Relaxed structures: InY2AlN4

A uniaxial stress strained InY2AlN4 along [100]. Positive strain is tensile. Indices refer to the conventional cell of the ordered crystal (P-4m2). The atoms and the rest of the lattice relaxed, so that the only stress is the imposed one.

InY2AlN4 (P-4m2), relaxed in PBE (VASP):
{"group": "P-4m2", "cell": {"a": 3.736, "c": 8.721}, "sites": [["Al", "1b", 0.5, 0.5, 0], ["In", "1c", 0.5, 0.5, 0.5], ["N", "2g", 0, 0.5, 0.3601], ["N", "2g", 0, 0.5, 0.9304], ["Y", "2e", 0, 0, 0.2134]]}

InY2AlN4 (P-4m2), -1% uniaxial strain along [100], relaxed in PBE (VASP):
{"group": "Pmm2", "cell": {"a": 3.699, "b": 3.742, "c": 8.797}, "sites": [["Al", "1d", 0.5, 0.5, 0.0002], ["In", "1d", 0.5, 0.5, 0.5006], ["N", "1b", 0, 0.5, 0.3599], ["N", "1b", 0, 0.5, 0.9281], ["N", "1c", 0.5, 0, 0.0703], ["N", "1c", 0.5, 0, 0.6389], ["Y", "1a", 0, 0, 0.2154], ["Y", "1a", 0, 0, 0.7866]]}

InY2AlN4 (P-4m2), -0.5% uniaxial strain along [100], relaxed in PBE (VASP):
{"group": "Pmm2", "cell": {"a": 3.718, "b": 3.74, "c": 8.758}, "sites": [["Al", "1d", 0.5, 0.5, 0.0001], ["In", "1d", 0.5, 0.5, 0.5003], ["N", "1b", 0, 0.5, 0.36], ["N", "1b", 0, 0.5, 0.9293], ["N", "1c", 0.5, 0, 0.0699], ["N", "1c", 0.5, 0, 0.6394], ["Y", "1a", 0, 0, 0.2144], ["Y", "1a", 0, 0, 0.7866]]}

InY2AlN4 (P-4m2), +0.5% uniaxial strain along [100], relaxed in PBE (VASP):
{"group": "Pmm2", "cell": {"a": 3.732, "b": 3.755, "c": 8.687}, "sites": [["Al", "1d", 0.5, 0.5, 0.0001], ["In", "1d", 0.5, 0.5, 0.5003], ["N", "1b", 0, 0.5, 0.3596], ["N", "1b", 0, 0.5, 0.9306], ["N", "1c", 0.5, 0, 0.0685], ["N", "1c", 0.5, 0, 0.6397], ["Y", "1a", 0, 0, 0.2136], ["Y", "1a", 0, 0, 0.7875]]}

InY2AlN4 (P-4m2), +1% uniaxial strain along [100], relaxed in PBE (VASP):
{"group": "Pmm2", "cell": {"a": 3.728, "b": 3.774, "c": 8.655}, "sites": [["Al", "1d", 0.5, 0.5, 0.0002], ["In", "1d", 0.5, 0.5, 0.5007], ["N", "1b", 0, 0.5, 0.3592], ["N", "1b", 0, 0.5, 0.9308], ["N", "1c", 0.5, 0, 0.0675], ["N", "1c", 0.5, 0, 0.6395], ["Y", "1a", 0, 0, 0.2138], ["Y", "1a", 0, 0, 0.7883]]}

InY2AlN4 (P-4m2), +1% uniaxial strain along [100], other dimensions held, relaxed in PBE (VASP):
{"group": "Pmm2", "cell": {"a": 3.736, "b": 3.774, "c": 8.721}, "sites": [["Al", "1d", 0.5, 0.5, 0.0002], ["In", "1d", 0.5, 0.5, 0.5005], ["N", "1b", 0, 0.5, 0.3593], ["N", "1b", 0, 0.5, 0.9299], ["N", "1c", 0.5, 0, 0.0688], ["N", "1c", 0.5, 0, 0.6396], ["Y", "1a", 0, 0, 0.214], ["Y", "1a", 0, 0, 0.7877]]}
